Relaxed structures: Zn2PN3

In Zn2PN3, one N atom in 18 (next to 1 P) was replaced by As, Se or Sb. All runs used one cell of 36 atoms, in which the atoms and the lattice relaxed.

Zn2PN3 (Cmc21), relaxed in r2SCAN+D3(BJ):
{"group": "Cmc2_1", "cell": {"a": 9.295, "b": 5.428, "c": 4.913}, "sites": [["N", "4a", 0, 0.3808, 0.166], ["N", "8b", 0.1447, 0.1956, 0.5958], ["P", "4a", 0, 0.3399, 0.5125], ["Zn", "8b", 0.1648, 0.1595, 0.0003]]}

As substituting for N (next to 1 P) in Zn2PN3 (Cmc21), 1 in 18, relaxed in HSE06:
36
Lattice="-4.7834 2.7928 -4.9541 4.7611 2.7456 -4.9591 0.0303 -5.5639 -4.9706" pbc="T T T"
P 0.006 1.896 -12.468
Zn 1.514 -0.883 -12.362
Zn -1.305 -0.757 -12.306
N 0.019 2.11 -10.747
N -1.348 -1.053 -10.338
N 1.355 -1.119 -10.32
Zn -3.167 -1.914 -9.964
P -0.028 -1.889 -9.962
P 0.021 3.636 -9.987
Zn 3.17 -1.993 -9.904
Zn -1.603 0.905 -9.905
Zn 1.582 0.868 -9.868
N 0.002 3.395 -8.282
N -0.109 -2.094 -8.246
N -3.413 -1.665 -7.917
N 3.435 -1.658 -7.919
N -1.31 1.025 -7.918
N 1.373 1.093 -7.817
Zn 1.567 -0.978 -7.525
P -0.02 1.897 -7.497
Zn 3.258 1.903 -7.503
P -0.196 -3.576 -7.438
Zn -1.594 -0.89 -7.406
Zn -3.137 1.607 -7.34
N -0.128 -3.409 -5.751
N -0.087 2.181 -5.812
N 1.368 -1.205 -5.533
N 3.505 1.667 -5.522
N -1.354 -1.062 -5.37
Zn 1.622 0.83 -5.405
N -3.356 1.648 -5.359
P 0.001 -1.895 -5.024
Zn -1.54 0.902 -4.913
N 0.038 -2.138 -3.318
As 1.538 0.981 -3.097
N -1.527 1.155 -2.901

As substituting for N (next to 1 P) in Zn2PN3 (Cmc21), 1 in 18, relaxed in PBEsol:
36
Lattice="-4.7424 2.7714 -4.9747 4.7285 2.7365 -4.9808 0.0237 -5.5254 -4.9873" pbc="T T T"
P 0.004 1.89 -12.519
Zn 1.494 -0.863 -12.405
Zn -1.286 -0.738 -12.339
N 0.015 2.085 -10.785
N 1.362 -1.096 -10.382
N -1.355 -1.04 -10.384
Zn -3.157 -1.892 -10.001
P -0.022 -1.871 -10
P 0.021 3.623 -10.026
Zn 3.148 -1.962 -9.939
Zn -1.586 0.905 -9.938
Zn 1.57 0.869 -9.913
N -0.095 -2.062 -8.273
N 0.007 3.391 -8.311
N -3.377 -1.661 -7.963
N 3.386 -1.644 -7.964
N -1.309 1.004 -7.962
N 1.384 1.079 -7.884
P -0.184 -3.562 -7.466
Zn 1.55 -0.951 -7.54
P -0.012 1.879 -7.535
Zn 3.226 1.901 -7.524
Zn -1.584 -0.891 -7.431
Zn -3.114 1.579 -7.356
N -0.117 -3.403 -5.76
N -0.067 2.142 -5.832
N 1.371 -1.176 -5.558
N 3.457 1.677 -5.551
N -1.363 -1.045 -5.412
Zn 1.6 0.841 -5.394
N -3.318 1.648 -5.388
P -0.001 -1.872 -5.043
Zn -1.524 0.895 -4.924
N 0.025 -2.1 -3.324
As 1.559 0.955 -3.102
N -1.525 1.14 -2.925

As substituting for N (next to 1 P) in Zn2PN3 (Cmc21), 1 in 18, relaxed in r2SCAN:
36
Lattice="-4.7668 2.784 -4.9641 4.7475 2.7414 -4.9694 0.0278 -5.5485 -4.9795" pbc="T T T"
P 0.005 1.892 -12.494
Zn 1.503 -0.875 -12.383
Zn -1.303 -0.751 -12.325
N 0.018 2.098 -10.765
N -1.35 -1.048 -10.361
N 1.358 -1.111 -10.348
Zn -3.16 -1.908 -9.98
P -0.027 -1.881 -9.981
P 0.022 3.631 -10.007
Zn 3.159 -1.984 -9.923
Zn -1.598 0.904 -9.923
Zn 1.579 0.866 -9.891
N -0.105 -2.08 -8.259
N 0.005 3.394 -8.296
N -3.399 -1.664 -7.939
N 3.416 -1.653 -7.941
N -1.307 1.015 -7.939
N 1.378 1.086 -7.848
P -0.195 -3.57 -7.452
Zn 1.562 -0.963 -7.535
P -0.015 1.888 -7.515
Zn 3.241 1.901 -7.515
Zn -1.592 -0.889 -7.418
Zn -3.123 1.6 -7.351
N -0.127 -3.407 -5.757
N -0.078 2.163 -5.821
N 1.369 -1.195 -5.547
N 3.488 1.67 -5.538
N -1.356 -1.054 -5.389
Zn 1.617 0.833 -5.391
N -3.34 1.647 -5.374
P 0 -1.886 -5.034
Zn -1.536 0.898 -4.92
N 0.034 -2.122 -3.321
As 1.544 0.971 -3.095
N -1.528 1.148 -2.912

As substituting for N (next to 1 P) in Zn2PN3 (Cmc21), 1 in 18, relaxed in r2SCAN+D3(BJ):
36
Lattice="-4.7476 2.7719 -4.9459 4.7292 2.7311 -4.9511 0.0267 -5.5262 -4.9612" pbc="T T T"
P 0.004 1.884 -12.447
Zn 1.495 -0.871 -12.339
Zn -1.295 -0.748 -12.28
N 0.018 2.087 -10.722
N 1.353 -1.105 -10.31
N -1.348 -1.042 -10.322
P 0.023 3.618 -9.968
Zn 3.145 -1.975 -9.888
Zn -3.155 -1.894 -9.949
P -0.028 -1.873 -9.943
Zn -1.59 0.904 -9.889
Zn 1.571 0.865 -9.857
N 0.006 3.382 -8.262
N -0.104 -2.072 -8.226
N -3.385 -1.659 -7.911
N 3.399 -1.645 -7.912
N -1.302 1.009 -7.911
N 1.375 1.081 -7.82
Zn 1.553 -0.959 -7.511
P -0.014 1.879 -7.487
Zn 3.23 1.892 -7.492
P -0.193 -3.559 -7.423
Zn -1.588 -0.888 -7.392
Zn -3.11 1.59 -7.323
N -0.077 2.153 -5.797
N -0.123 -3.399 -5.731
N 1.365 -1.189 -5.528
N 3.473 1.666 -5.519
N -1.354 -1.051 -5.37
Zn 1.61 0.831 -5.377
N -3.324 1.643 -5.352
P 0.001 -1.878 -5.014
Zn -1.527 0.895 -4.902
N 0.034 -2.111 -3.306
As 1.541 0.965 -3.087
N -1.523 1.141 -2.9

Se substituting for N (next to 1 P) in Zn2PN3 (Cmc21), 1 in 18, spin-polarized, relaxed in HSE06:
36
Lattice="-4.7613 2.7749 -5.0008 4.7549 2.7352 -5.0168 0.0319 -5.5266 -5.0181" pbc="T T T"
P 0.015 1.883 -12.592
Zn 1.524 -0.869 -12.531
Zn -1.281 -0.796 -12.478
N 0.023 2.092 -10.869
N -1.316 -1.083 -10.513
N 1.396 -1.087 -10.519
P 0.037 -1.871 -10.121
P 0.023 3.61 -10.1
Zn -3.158 -1.872 -10.048
Zn 3.18 -1.941 -10.002
Zn -1.566 0.857 -10.002
Zn 1.612 0.86 -9.99
N 0.039 -2.04 -8.439
N -0.005 3.36 -8.393
N 3.422 -1.661 -8.003
N -3.401 -1.648 -8.004
N -1.298 0.994 -7.999
N 1.39 1.068 -7.951
Zn 1.581 -0.954 -7.557
P 0.01 1.858 -7.599
Zn 3.242 1.883 -7.56
P -0.477 -3.316 -7.418
Zn -1.572 -0.94 -7.441
Zn -3.093 1.585 -7.408
N -0.014 2.135 -5.899
N -0.031 -3.411 -5.737
N 3.466 1.66 -5.554
N 1.386 -1.165 -5.535
N -1.325 -1.047 -5.394
Zn 1.626 0.837 -5.379
N -3.357 1.649 -5.432
P 0.021 -1.874 -5.024
Zn -1.523 0.909 -4.973
N 0.041 -2.107 -3.316
Se 1.385 1.032 -3.037
N -1.525 1.097 -2.978

Se substituting for N (next to 1 P) in Zn2PN3 (Cmc21), 1 in 18, spin-polarized, relaxed in PBEsol:
36
Lattice="-4.7261 2.7565 -5.0231 4.7237 2.7242 -5.039 0.0275 -5.4883 -5.0355" pbc="T T T"
Zn 1.499 -0.853 -12.577
P 0.014 1.876 -12.645
Zn -1.266 -0.778 -12.517
N 0.02 2.067 -10.909
N -1.323 -1.066 -10.564
N 1.405 -1.063 -10.578
P 0.042 -1.851 -10.166
Zn -3.136 -1.855 -10.078
P 0.022 3.598 -10.143
Zn 3.159 -1.916 -10.033
Zn -1.552 0.856 -10.038
Zn 1.598 0.864 -10.032
N 0.046 -2.003 -8.473
N -0.007 3.356 -8.426
N -3.363 -1.643 -8.05
N 3.378 -1.65 -8.045
N -1.304 0.973 -8.046
N 1.397 1.056 -8.011
Zn 1.566 -0.935 -7.576
P 0.011 1.84 -7.638
Zn 3.213 1.883 -7.583
Zn -1.558 -0.942 -7.462
P -0.461 -3.295 -7.444
Zn -3.072 1.567 -7.425
N -0.008 2.102 -5.924
N -0.027 -3.408 -5.741
N 1.391 -1.143 -5.564
N 3.424 1.669 -5.587
N -3.319 1.649 -5.462
N -1.333 -1.029 -5.43
Zn 1.609 0.841 -5.383
P 0.02 -1.855 -5.041
Zn -1.507 0.907 -4.986
N 0.033 -2.071 -3.32
Se 1.391 1.018 -3.051
N -1.53 1.092 -3.002

Se substituting for N (next to 1 P) in Zn2PN3 (Cmc21), 1 in 18, spin-polarized, relaxed in r2SCAN:
36
Lattice="-4.746 2.7669 -5.013 4.7417 2.7308 -5.0291 0.0298 -5.5122 -5.0293" pbc="T T T"
Zn 1.511 -0.864 -12.561
P 0.015 1.879 -12.622
Zn -1.275 -0.788 -12.503
N 0.022 2.08 -10.891
N 1.4 -1.078 -10.553
N -1.318 -1.076 -10.542
Zn -3.146 -1.867 -10.065
P 0.04 -1.862 -10.147
P 0.023 3.606 -10.125
Zn 3.172 -1.932 -10.023
Zn -1.562 0.854 -10.023
Zn 1.607 0.86 -10.014
N 0.042 -2.021 -8.459
N -0.005 3.359 -8.411
N 3.404 -1.656 -8.027
N -3.385 -1.647 -8.027
N -1.298 0.984 -8.024
N 1.393 1.062 -7.983
Zn 1.576 -0.945 -7.571
P 0.012 1.848 -7.62
Zn 3.227 1.882 -7.575
Zn -1.567 -0.942 -7.455
P -0.476 -3.309 -7.436
Zn -3.08 1.577 -7.419
N -0.01 2.12 -5.912
N -0.034 -3.411 -5.739
N 1.387 -1.158 -5.552
N 3.449 1.664 -5.573
N -1.327 -1.04 -5.412
Zn 1.621 0.836 -5.38
N -3.341 1.649 -5.448
P 0.02 -1.867 -5.034
Zn -1.518 0.906 -4.984
N 0.038 -2.091 -3.318
Se 1.393 1.023 -3.044
N -1.529 1.092 -2.993

Se substituting for N (next to 1 P) in Zn2PN3 (Cmc21), 1 in 18, spin-polarized, relaxed in r2SCAN+D3(BJ):
36
Lattice="-4.729 2.7563 -4.9929 4.7236 2.7197 -5.0081 0.0296 -5.4917 -5.0094" pbc="T T T"
P 0.014 1.87 -12.57
Zn 1.5 -0.863 -12.512
Zn -1.272 -0.787 -12.452
N 0.022 2.069 -10.844
N -1.317 -1.072 -10.497
N 1.394 -1.073 -10.509
P 0.038 -1.855 -10.102
P 0.023 3.592 -10.081
Zn -3.14 -1.857 -10.03
Zn 3.157 -1.926 -9.983
Zn -1.554 0.854 -9.985
Zn 1.599 0.859 -9.975
N 0.042 -2.015 -8.421
N -0.007 3.346 -8.374
N 3.388 -1.651 -7.994
N -3.373 -1.642 -7.998
N -1.294 0.977 -7.992
N 1.39 1.057 -7.95
P 0.011 1.84 -7.588
Zn 1.569 -0.942 -7.541
Zn 3.218 1.872 -7.547
P -0.478 -3.298 -7.403
Zn -1.563 -0.941 -7.426
Zn -3.069 1.568 -7.389
N -0.012 2.111 -5.885
N -0.03 -3.401 -5.716
N 1.385 -1.153 -5.53
N 3.436 1.659 -5.55
N -1.323 -1.034 -5.391
Zn 1.614 0.834 -5.362
N -3.327 1.644 -5.424
P 0.021 -1.859 -5.013
Zn -1.509 0.906 -4.965
N 0.038 -2.083 -3.303
Se 1.387 1.017 -3.033
N -1.527 1.085 -2.98

Sb substituting for N (next to 1 P) in Zn2PN3 (Cmc21), 1 in 18, relaxed in HSE06:
36
Lattice="-4.8564 2.847 -4.941 4.8002 2.743 -4.9452 0.0631 -5.6369 -4.9688" pbc="T T T"
P 0.008 1.907 -12.436
Zn 1.507 -0.911 -12.305
Zn -1.258 -0.731 -12.257
N 0.035 2.123 -10.712
N -1.365 -1.025 -10.303
N 1.352 -1.152 -10.245
P 0.038 3.661 -9.966
Zn 3.203 -2.092 -9.886
Zn -3.144 -1.97 -9.921
P -0.065 -1.901 -9.937
Zn -1.633 0.918 -9.871
Zn 1.607 0.855 -9.799
N -0.008 3.422 -8.266
N -0.185 -2.109 -8.22
N -3.452 -1.673 -7.889
N 3.504 -1.692 -7.903
N -1.313 1.027 -7.894
N 1.364 1.114 -7.711
Zn 1.582 -1.115 -7.567
Zn 3.343 1.927 -7.522
P -0.278 -3.592 -7.406
Zn -1.619 -0.883 -7.36
P -0.055 1.941 -7.447
Zn -3.147 1.584 -7.303
N -0.22 2.283 -5.809
N -0.205 -3.438 -5.736
N 1.399 -1.322 -5.573
Zn 1.743 0.724 -5.65
N 3.619 1.653 -5.55
N -1.342 -1.06 -5.311
N -3.367 1.667 -5.332
P 0.013 -1.94 -5.015
Zn -1.542 0.925 -4.891
N 0.08 -2.184 -3.314
Sb 1.552 0.992 -3.228
N -1.626 1.188 -2.871

Sb substituting for N (next to 1 P) in Zn2PN3 (Cmc21), 1 in 18, relaxed in PBEsol:
36
Lattice="-4.8041 2.8128 -4.9623 4.7686 2.7359 -4.9714 0.0498 -5.5919 -4.9909" pbc="T T T"
P 0.009 1.896 -12.493
Zn 1.487 -0.888 -12.362
Zn -1.236 -0.711 -12.291
N 0.036 2.091 -10.753
N -1.371 -1.021 -10.354
N 1.36 -1.13 -10.321
Zn -3.158 -1.933 -9.981
P -0.056 -1.889 -9.982
P 0.048 3.642 -10.009
Zn 3.169 -2.057 -9.923
Zn 1.601 0.849 -9.851
Zn -1.607 0.914 -9.91
N -0.164 -2.077 -8.251
N 0.01 3.408 -8.299
N 3.447 -1.667 -7.951
N -3.415 -1.673 -7.943
N -1.302 0.996 -7.944
N 1.385 1.089 -7.777
Zn 1.56 -1.072 -7.585
P -0.04 1.914 -7.492
Zn 3.315 1.924 -7.548
P -0.257 -3.582 -7.438
Zn -1.612 -0.893 -7.395
Zn -3.114 1.545 -7.318
N -0.182 2.229 -5.832
N -0.176 -3.442 -5.742
Zn 1.71 0.752 -5.665
N 1.399 -1.287 -5.597
N 3.57 1.671 -5.58
N -1.353 -1.053 -5.364
N -3.32 1.66 -5.359
P 0.011 -1.917 -5.036
Zn -1.519 0.909 -4.901
N 0.06 -2.139 -3.318
Sb 1.585 0.962 -3.247
N -1.616 1.172 -2.894

Sb substituting for N (next to 1 P) in Zn2PN3 (Cmc21), 1 in 18, relaxed in r2SCAN:
36
Lattice="-4.8384 2.8356 -4.9496 4.7887 2.7411 -4.9548 0.0581 -5.6231 -4.9777" pbc="T T T"
P 0.007 1.903 -12.46
Zn 1.494 -0.902 -12.326
Zn -1.257 -0.721 -12.272
N 0.036 2.11 -10.727
N 1.354 -1.145 -10.273
N -1.368 -1.02 -10.323
P -0.065 -1.896 -9.955
P 0.045 3.655 -9.983
Zn 3.19 -2.083 -9.903
Zn -3.143 -1.963 -9.941
Zn -1.625 0.917 -9.887
Zn 1.607 0.851 -9.818
N 0.002 3.417 -8.278
N -0.181 -2.096 -8.231
N -3.439 -1.675 -7.911
N 3.483 -1.682 -7.923
N -1.306 1.014 -7.914
N 1.374 1.103 -7.731
Zn 1.574 -1.093 -7.578
P -0.048 1.93 -7.461
Zn 3.328 1.926 -7.534
P -0.278 -3.589 -7.419
Zn -1.621 -0.885 -7.372
Zn -3.131 1.572 -7.312
N -0.213 2.266 -5.816
N -0.203 -3.441 -5.74
N 1.399 -1.316 -5.587
Zn 1.743 0.727 -5.649
N 3.608 1.662 -5.565
N -1.346 -1.057 -5.33
N -3.347 1.663 -5.344
P 0.012 -1.934 -5.025
Zn -1.535 0.918 -4.896
N 0.075 -2.168 -3.316
Sb 1.563 0.98 -3.231
N -1.627 1.182 -2.88

Sb substituting for N (next to 1 P) in Zn2PN3 (Cmc21), 1 in 18, relaxed in r2SCAN+D3(BJ):
36
Lattice="-4.8144 2.8186 -4.9332 4.7698 2.731 -4.9395 0.0547 -5.5965 -4.9622" pbc="T T T"
P 0.008 1.893 -12.418
Zn 1.487 -0.896 -12.288
Zn -1.245 -0.718 -12.232
N 0.038 2.097 -10.689
N -1.366 -1.018 -10.289
N 1.35 -1.139 -10.241
Zn 3.171 -2.071 -9.871
Zn -3.149 -1.941 -9.922
P -0.065 -1.889 -9.921
Zn -1.614 0.917 -9.859
P 0.047 3.64 -9.948
Zn 1.598 0.85 -9.793
N -0.179 -2.088 -8.202
N 0.004 3.403 -8.248
N -3.424 -1.671 -7.888
N 3.462 -1.669 -7.898
N -1.298 1.004 -7.891
N 1.374 1.095 -7.714
Zn 1.563 -1.078 -7.558
Zn 3.316 1.914 -7.515
P -0.273 -3.579 -7.393
Zn -1.616 -0.887 -7.351
P -0.044 1.918 -7.44
Zn -3.114 1.556 -7.284
N -0.201 2.247 -5.795
N -0.189 -3.435 -5.714
N 1.393 -1.303 -5.57
Zn 1.728 0.733 -5.631
N 3.589 1.658 -5.548
N -1.343 -1.056 -5.317
N -3.329 1.657 -5.323
P 0.013 -1.924 -5.007
Zn -1.524 0.912 -4.878
N 0.073 -2.153 -3.302
Sb 1.565 0.971 -3.22
N -1.619 1.172 -2.868
